Be2ZnCd3Se6 (P1)

This crystal was modelled from BeZn2Te3 (Imm2; itself made from ZnTe by substitution) by replacing 75% of the Zn by Cd in an ordered pattern, then replacing Te by Se.

How was it computed?
We optimised the atoms and lattice with plane-wave PBEsol in our DFT code. We then ran the hybrid HSE06@PBE (GPAW) on the result. For comparison we relaxed it with the machine-learned potential SevenNet-0+D3(BJ).

Computing times, on virtual CPUs of a shared Intel Xeon (Granite Rapids) server
Method | k-points | One run
PBEsol (our DFT code) | 4×4×4 | 5.7 min on 1 CPU
mBJ (VASP) | 4×4×4 | not given
HSE06@PBE (GPAW) | 2×2×2 | not given
SevenNet-0+D3(BJ) | n/a | under 1 s on 1 CPU
One run is the wall time to compute the 12-atom cell from scratch, at fixed geometry with those k-points, plus any analysis of its bands, orbitals and charges, which differs between methods.

Where are the atoms?
The crystal is triclinic (P1). Its primitive cell in fractional coordinates:
a, b, c = 6.947, 6.951, 6.99 Å; α, β, γ = 100.29°, 100.18°, 119.61°
Be 0.7474 0.7546 0.2468
Be 0.2534 0.2508 0.75
Cd 0.4178 0.0923 0.2521
Cd 0.9099 0.5896 0.7443
Cd 0.0899 0.4136 0.2492
Zn 0.5899 0.9077 0.7493
Se 0.0078 0.7124 0.1416
Se 0.5111 0.1902 0.6485
Se 0.4029 0.4026 0.0994
Se 0.8859 0.9059 0.6018
Se 0.7052 0.0055 0.1209
Se 0.2287 0.5248 0.646

What does the calculation predict?
Band gap (eV): PBEsol gives 1.26, HSE06@PBE gives 2.27
Formation energy (eV/atom): PBEsol gives −0.627, SevenNet-0+D3(BJ) gives −0.618
Volume per atom (Å³): PBEsol gives 22.88, SevenNet-0+D3(BJ) gives 23.17
Bulk modulus (GPa): SevenNet-0+D3(BJ) gives 59
Harmonic-mean electron mass (m_e): PBEsol gives 0.120
Harmonic-mean hole mass (m_e): PBEsol gives 0.27

In PBEsol the gap is direct; the valence edge is mainly Se p; the conduction edge is mainly Cd s and Se s.

What is known of its stability?
At 0 K, SevenNet-0+D3(BJ) finds no imaginary vibration in a supercell of 24 atoms.